Computed properties of ScRuNiSn (F-43m)

ScRuNiSn was built from ScPtNiSn (F-43m) by replacing Pt by Ru.

How was it computed?
Structure relaxed by r2SCAN in our DFT code. Relaxed separately: the hybrid HSE06 (our DFT code).

Computing times, on virtual CPUs of a shared AMD EPYC server
Method | k-points | One run
r2SCAN (our DFT code) | 10×10×10 | 29 s on 1 CPU
MS2 (GPAW) | 10×10×10 | not given
HSE06 (our DFT code) | 8×8×8 | 27 s on 4 CPUs
RPA@r2SCAN (VASP) | n/a | not given
PBEsol+DMFT (w2dynamics) | 16×16×16 | not given
One run is the wall time to compute the 4-atom cell from scratch, at fixed geometry with those k-points, plus any analysis of its bands, orbitals and charges, which differs between methods. The RPA's time for a cell covers about twenty starts of its program, on the primitive cell and several k-meshes, which count as one run. DMFT's k-points and times are for primitive cells, which can have fewer atoms, and one run covers its bands and all the iterations of its loop.

The properties listed below are for a state with no moment on Ni. The plasma energy is the unscreened one, from the bands' slopes on the Fermi surface, which was sampled on a fine grid of its own, and not on the k-mesh. It is not the plasmon's energy, which is shifted by transitions between bands. Among metals that have been measured, Drude fits to optical data mostly come within 10% of such values for simple and noble metals. They are up to about 40% lower for transition metals and their compounds, and lower still for strongly correlated ones. The product ρλ of resistivity and mean free path follows from the Fermi surface alone, which was sampled on a fine grid of its own, and not on the k-mesh. It assumes one mean free path λ for all electrons, and gives neither ρ nor λ by itself. The smaller it is, the less resistivity a thin film's or wire's surfaces add. As a guide to real films it is rough: among metals that have been measured, fits to resistivity against thickness match it for some, and are larger for most, at times tenfold. HSE06 tends to make a metal's bands too wide and its moments too large, so a GGA is often nearer to measurement.

Where are the atoms?
The crystal is cubic (F-43m). Its primitive cell in JSON:
{"lattice_angstrom": [[0.0, 3.155, 3.155], [3.155, 0.0, 3.155], [3.155, 3.155, 0.0]], "species": ["Sc", "Ni", "Sn", "Ru"], "fractional": [[0.0, 0.0, 0.0], [0.75, 0.75, 0.75], [0.5, 0.5, 0.5], [0.25, 0.25, 0.25]]}

What is known of its stability?
At 0 K, HSE06 finds it unstable against strain. The RPA's numerical error is about 5 meV per atom in a crystal with a clear gap and 15 in one without, or at times three times that, so it doesn't resolve smaller differences. Its formation energies count from magnetic elements whose own energies can be 0.1 to 0.2 eV per atom off. In RPA@r2SCAN (VASP), at the r2SCAN geometry, this crystal's formation energy from the elements is −0.526 eV/atom.

What does the calculation predict?
Property | Method and value
Formation energy (eV/atom) | r2SCAN gives −0.492, HSE06 gives −0.590
Volume per atom (Å³) | r2SCAN gives 15.70, HSE06 gives 15.62
Drude plasma energy (mean over directions), in eV | r2SCAN gives 4.55
Resistivity times mean free path, ρλ (mean over directions), in 10⁻¹⁶ Ω m² | r2SCAN gives 9.6

It has no band gap in r2SCAN, and the states at the Fermi level are mainly Ru d and Ni d. It has none in HSE06 either. Dynamical mean-field theory (PBEsol+DMFT in w2dynamics; U = 8.5 eV and J = 0.93 eV on Ni d; U = 4.7 eV and J = 0.62 eV on Ru d) describes the paramagnet at 600 K. Such results depend on U and J. The paramagnet is a Fermi liquid. It has a mass enhancement of 1.3 and no large unscreened d moment.